NbMoWTiO8 (Pm)

This crystal was modelled from HfW2TiO8 (P2/m; itself made from TiO2 by substitution) by replacing 50% of the W by Mo in an ordered pattern, then replacing Hf by Nb.

How was it computed?
We optimised the atoms and lattice with plane-wave PBEsol in VASP, keeping the symmetry. For comparison we relaxed it with the machine-learned potential PET-OMat-S.

Computing times, on virtual CPUs of a shared server
Method | k-points | One run
PBEsol (VASP) | 6×10×3 | 94 s on 4 CPUs
PET-OMat-S | n/a | under 1 s on 1 CPU
One run is the wall time to compute the 12-atom cell from scratch, at fixed geometry with those k-points, plus any analysis of its bands, orbitals and charges, which differs between methods.

The density of states is a broadened average over interpolated bands, and can be 20% or more from the value at the Fermi level itself.

Where are the atoms?
The crystal is monoclinic (Pm). Its primitive cell in fractional coordinates:
a, b, c = 4.838, 2.819, 9.696 Å; α, β, γ = 90°, 91.25°, 90°
O 0.2744 0.5 0.3894
O 0.7851 0 0.3506
O 0.2186 0 0.6483
O 0.7234 0.5 0.6075
O 0.3071 0.5 0.9029
O 0.7934 0 0.8603
O 0.2066 0 0.1425
O 0.6988 0.5 0.1024
Ti 0.5023 0 0.9949
Nb 0.4951 0 0.5028
Mo 0.0024 0.5 0.7562
W 0.9927 0.5 0.2421

What is known of its stability?
At 0 K, PET-OMat-S finds it unstable, with imaginary vibration at the zone centre (down to 244i cm⁻¹).

What does the calculation predict?
Property | PBEsol | PET-OMat-S
Formation energy (eV/atom) | −2.412 | n/a
Volume per atom (Å³) | 11.02 | 12.05
Density of states within 0.4 eV of E_F (states/eV per atom) | 0.50 | n/a

It has no band gap in PBEsol.